Relaxed structures: CeRuAsO

Films of CeRuAsO with (100) faces were cut to different thicknesses. Each has the bulk's composition, and bare surfaces. The in-plane lattice was held at the bulk's, and all atoms relaxed.

The (100) surface of CeRuAsO (P4/nmm), 4.1 Å film, spin-polarized, relaxed in PBEsol:
8
Lattice="4.0564 0 0 0 7.912 0 0 0 15.0282" pbc="T T F"
As 0 0.859 6.049
Ru 2.028 7.732 6.626
O 2.028 4.385 6.706
Ce 0 5.373 7.137
Ce 2.028 2.539 7.891
O 0 3.527 8.323
Ru 0 0.18 8.402
As 2.028 7.053 8.98

The (100) surface of CeRuAsO (P4/nmm), 6.1 Å film, spin-polarized, relaxed in PBEsol:
12
Lattice="4.0564 0 0 0 7.912 0 0 0 17.0564" pbc="T T F"
As 0 1.233 6.416
Ru 2.028 0.024 6.582
O 2.028 4.133 6.602
Ce 0 5.058 6.649
Ru 0 0.031 8.528
Ce 2.028 2.675 8.528
O 0 3.899 8.528
As 2.028 6.601 8.528
Ce 0 5.058 10.408
Ru 2.028 0.024 10.474
O 2.028 4.133 10.454
As 0 1.233 10.64

The (100) surface of CeRuAsO (P4/nmm), 8.1 Å film, spin-polarized, relaxed in PBEsol:
16
Lattice="4.0564 0 0 0 7.912 0 0 0 19.0846" pbc="T T F"
As 0 1.24 6.406
Ru 2.028 0.031 6.581
O 2.028 4.212 6.599
Ce 0 5.175 6.707
Ce 2.028 2.781 8.407
Ru 0 0.015 8.507
O 0 3.982 8.549
As 2.028 6.627 8.571
As 0 1.285 10.513
O 2.028 3.93 10.535
Ru 2.028 7.897 10.578
Ce 0 5.131 10.678
Ce 2.028 2.737 12.377
O 0 3.7 12.486
Ru 0 7.881 12.503
As 2.028 6.672 12.678
